Relaxed structures: NdZnPO

In NdZnPO, every Zn atom was replaced by Mg or Hg. Each began in the structure of NdZnPO, and the atoms and the lattice relaxed within its symmetry.

NdZnPO (R-3m), spin-polarized, relaxed in PBEsol (VASP):
{"group": "R-3m", "cell": {"a": 3.909, "c": 30.358}, "sites": [["Nd", "6c", 0, 0, 0.1192], ["O", "6c", 0, 0, 0.1949], ["P", "6c", 0, 0, 0.3867], ["Zn", "6c", 0, 0, 0.3039]]}
